Relaxed structures: Ba3NiNb2O9

A uniaxial stress strained Ba3NiNb2O9 along [11-20]. Positive strain is tensile. The atoms and the rest of the lattice relaxed, so that the only stress is the imposed one.

Ba3NiNb2O9 (P-3m1), spin-polarized, relaxed in PBEsol (VASP):
{"group": "P-3m1", "cell": {"a": 5.71, "c": 7.018}, "sites": [["Ba", "1a", 0, 0, 0], ["Ba", "2d", "1/3", "2/3", 0.3367], ["Nb", "2d", "1/3", "2/3", 0.8209], ["Ni", "1b", 0, 0, 0.5], ["O", "3e", 0, 0.5, 0], ["O", "6i", 0.1697, 0.3394, 0.6724]]}

Ba3NiNb2O9 (P-3m1), -0.75% uniaxial strain along [11-20], spin-polarized, relaxed in r2SCAN (VASP):
{"group": "C2/m", "cell": {"a": 9.997, "b": 5.716, "c": 7.086, "beta": 90.09}, "sites": [["Ba", "2a", 0, 0, 0], ["Ba", "4i", 0.1662, 0.5, 0.3362], ["Nb", "4i", 0.1667, 0.5, 0.8211], ["Ni", "2c", 0, 0, 0.5], ["O", "2b", 0, 0.5, 0], ["O", "4e", 0.25, 0.25, 0], ["O", "4i", 0.1714, 0, 0.3263], ["O", "8j", 0.0854, 0.2554, 0.6735]]}

Ba3NiNb2O9 (P-3m1), -0.75% uniaxial strain along [11-20], spin-polarized, relaxed in PBEsol (VASP):
{"group": "C2/m", "cell": {"a": 9.913, "b": 5.668, "c": 7.03, "beta": 90.05}, "sites": [["Ba", "2a", 0, 0, 0], ["Ba", "4i", 0.1661, 0.5, 0.3371], ["Nb", "4i", 0.1666, 0.5, 0.821], ["Ni", "2c", 0, 0, 0.5], ["O", "2b", 0, 0.5, 0], ["O", "4e", 0.25, 0.25, 0], ["O", "4i", 0.1701, 0, 0.3275], ["O", "8j", 0.0848, 0.2536, 0.6725]]}

Ba3NiNb2O9 (P-3m1), -1.5% uniaxial strain along [11-20], spin-polarized, relaxed in r2SCAN (VASP):
{"group": "C2/m", "cell": {"a": 10.02, "b": 5.673, "c": 7.098, "beta": 90.16}, "sites": [["Ba", "2a", 0, 0, 0], ["Ba", "4i", 0.1657, 0.5, 0.3366], ["Nb", "4i", 0.1666, 0.5, 0.8212], ["Ni", "2c", 0, 0, 0.5], ["O", "2b", 0, 0.5, 0], ["O", "4e", 0.25, 0.25, 0], ["O", "4i", 0.1719, 0, 0.3262], ["O", "8j", 0.0853, 0.2544, 0.6736]]}

Ba3NiNb2O9 (P-3m1), -1.5% uniaxial strain along [11-20], spin-polarized, relaxed in PBEsol (VASP):
{"group": "C2/m", "cell": {"a": 9.935, "b": 5.625, "c": 7.043, "beta": 90.09}, "sites": [["Ba", "2a", 0, 0, 0], ["Ba", "4i", 0.1656, 0.5, 0.3375], ["Nb", "4i", 0.1666, 0.5, 0.8211], ["Ni", "2c", 0, 0, 0.5], ["O", "2b", 0, 0.5, 0], ["O", "4e", 0.25, 0.25, 0], ["O", "4i", 0.1705, 0, 0.3274], ["O", "8j", 0.0847, 0.2526, 0.6726]]}

Ba3NiNb2O9 (P-3m1), -2.25% uniaxial strain along [11-20], spin-polarized, relaxed in r2SCAN (VASP):
{"group": "C2/m", "cell": {"a": 10.043, "b": 5.629, "c": 7.111, "beta": 90.24}, "sites": [["Ba", "2a", 0, 0, 0], ["Ba", "4i", 0.1652, 0.5, 0.337], ["Nb", "4i", 0.1666, 0.5, 0.8213], ["Ni", "2c", 0, 0, 0.5], ["O", "2b", 0, 0.5, 0], ["O", "4e", 0.25, 0.25, 0], ["O", "4i", 0.1723, 0, 0.3261], ["O", "8j", 0.0852, 0.2534, 0.6737]]}

Ba3NiNb2O9 (P-3m1), -2.25% uniaxial strain along [11-20], spin-polarized, relaxed in PBEsol (VASP):
{"group": "C2/m", "cell": {"a": 9.957, "b": 5.582, "c": 7.057, "beta": 90.12}, "sites": [["Ba", "2a", 0, 0, 0], ["Ba", "4i", 0.165, 0.5, 0.3379], ["Nb", "4i", 0.1666, 0.5, 0.8212], ["Ni", "2c", 0, 0, 0.5], ["O", "2b", 0, 0.5, 0], ["O", "4e", 0.25, 0.25, 0], ["O", "4i", 0.1709, 0, 0.3273], ["O", "8j", 0.0847, 0.2516, 0.6726]]}

Ba3NiNb2O9 (P-3m1), -2.25% uniaxial strain along [11-20], other dimensions held, spin-polarized, relaxed in r2SCAN (VASP):
{"group": "C2/m", "cell": {"a": 9.975, "b": 5.629, "c": 7.075, "beta": 90.0}, "sites": [["Ba", "2a", 0, 0, 0], ["Ba", "4i", 0.1654, 0.5, 0.6629], ["Nb", "4i", 0.1667, 0.5, 0.1789], ["Ni", "2c", 0, 0, 0.5], ["O", "2b", 0, 0.5, 0], ["O", "4e", 0.25, 0.25, 0], ["O", "4i", 0.1712, 0, 0.6732], ["O", "8j", 0.0852, 0.2534, 0.3267]]}

Ba3NiNb2O9 (P-3m1), -2.25% uniaxial strain along [11-20], other dimensions held, spin-polarized, relaxed in PBEsol (VASP):
{"group": "C2/m", "cell": {"a": 9.891, "b": 5.582, "c": 7.018, "beta": 90.0}, "sites": [["Ba", "2a", 0, 0, 0], ["Ba", "4i", 0.1653, 0.5, 0.6621], ["Nb", "4i", 0.1667, 0.5, 0.1791], ["Ni", "2c", 0, 0, 0.5], ["O", "2b", 0, 0.5, 0], ["O", "4e", 0.25, 0.25, 0], ["O", "4i", 0.1699, 0, 0.6721], ["O", "8j", 0.0846, 0.2516, 0.3279]]}
